Relaxed structures: Ca2TiO4

In Ca2TiO4, every Ca atom was replaced by Ba or Pb. Each began in the structure of Ca2TiO4, and the atoms and the lattice relaxed within its symmetry.

Ca2TiO4 (I4/mmm), unstable to distortion according to a learned potential, relaxed in HSE06 (VASP):
{"group": "I4/mmm", "cell": {"a": 3.816, "c": 11.896}, "sites": [["Ca", "4e", 0, 0, 0.3536], ["O", "4c", 0, 0.5, 0], ["O", "4e", 0, 0, 0.1648], ["Ti", "2a", 0, 0, 0]]}

Ca2TiO4 (I4/mmm), unstable to distortion according to a learned potential, relaxed in PBEsol (GPAW):
{"group": "I4/mmm", "cell": {"a": 3.815, "c": 11.837}, "sites": [["Ca", "4e", 0, 0, 0.3541], ["O", "4c", 0, 0.5, 0], ["O", "4e", 0, 0, 0.1662], ["Ti", "2a", 0, 0, 0]]}

Ca2TiO4 (I4/mmm), unstable to distortion according to a learned potential, relaxed in r2SCAN (VASP):
{"group": "I4/mmm", "cell": {"a": 3.822, "c": 11.933}, "sites": [["Ca", "4e", 0, 0, 0.3539], ["O", "4c", 0, 0.5, 0], ["O", "4e", 0, 0, 0.1654], ["Ti", "2a", 0, 0, 0]]}

Ca2TiO4 (I4/mmm), unstable to distortion according to a learned potential, relaxed in AM05 (VASP):
{"group": "I4/mmm", "cell": {"a": 3.82, "c": 11.825}, "sites": [["Ca", "4e", 0, 0, 0.3541], ["O", "4c", 0, 0.5, 0], ["O", "4e", 0, 0, 0.1664], ["Ti", "2a", 0, 0, 0]]}

Ba2TiO4 (I4/mmm), relaxed in HSE06 (VASP):
{"group": "I4/mmm", "cell": {"a": 3.993, "c": 13.309}, "sites": [["Ba", "4e", 0, 0, 0.3557], ["O", "4c", 0, 0.5, 0], ["O", "4e", 0, 0, 0.1473], ["Ti", "2a", 0, 0, 0]]}

Ba2TiO4 (I4/mmm), relaxed in r2SCAN (VASP):
{"group": "I4/mmm", "cell": {"a": 4.008, "c": 13.346}, "sites": [["Ba", "4e", 0, 0, 0.3552], ["O", "4c", 0, 0.5, 0], ["O", "4e", 0, 0, 0.1482], ["Ti", "2a", 0, 0, 0]]}

Pb2TiO4 (I4/mmm), unstable to distortion according to a learned potential, relaxed in HSE06 (VASP):
{"group": "I4/mmm", "cell": {"a": 3.896, "c": 12.881}, "sites": [["O", "4c", 0, 0.5, 0], ["O", "4e", 0, 0, 0.1536], ["Pb", "4e", 0, 0, 0.3516], ["Ti", "2a", 0, 0, 0]]}

Pb2TiO4 (I4/mmm), unstable to distortion according to a learned potential, relaxed in r2SCAN (VASP):
{"group": "I4/mmm", "cell": {"a": 3.907, "c": 12.896}, "sites": [["O", "4c", 0, 0.5, 0], ["O", "4e", 0, 0, 0.1547], ["Pb", "4e", 0, 0, 0.351], ["Ti", "2a", 0, 0, 0]]}

Pb2TiO4 (I4/mmm), unstable to distortion according to a learned potential, relaxed in AM05 (VASP):
{"group": "I4/mmm", "cell": {"a": 3.887, "c": 12.755}, "sites": [["O", "4c", 0, 0.5, 0], ["O", "4e", 0, 0, 0.1562], ["Pb", "4e", 0, 0, 0.3516], ["Ti", "2a", 0, 0, 0]]}

Pb2TiO4 (I4/mmm), held on the lattice of Ca2TiO4, relaxed in HSE06 (VASP):
{"group": "I4/mmm", "cell": {"a": 3.816, "c": 11.895}, "sites": [["O", "4c", 0, 0.5, 0], ["O", "4e", 0, 0, 0.1598], ["Pb", "4e", 0, 0, 0.3516], ["Ti", "2a", 0, 0, 0]]}

Pb2TiO4 (I4/mmm), held on the lattice of Ca2TiO4, relaxed in PBEsol (GPAW):
{"group": "I4/mmm", "cell": {"a": 3.815, "c": 11.837}, "sites": [["O", "4c", 0, 0.5, 0], ["O", "4e", 0, 0, 0.1612], ["Pb", "4e", 0, 0, 0.3521], ["Ti", "2a", 0, 0, 0]]}

Pb2TiO4 (I4/mmm), held on the lattice of Ca2TiO4, relaxed in r2SCAN (VASP):
{"group": "I4/mmm", "cell": {"a": 3.822, "c": 11.933}, "sites": [["O", "4c", 0, 0.5, 0], ["O", "4e", 0, 0, 0.1602], ["Pb", "4e", 0, 0, 0.3516], ["Ti", "2a", 0, 0, 0]]}
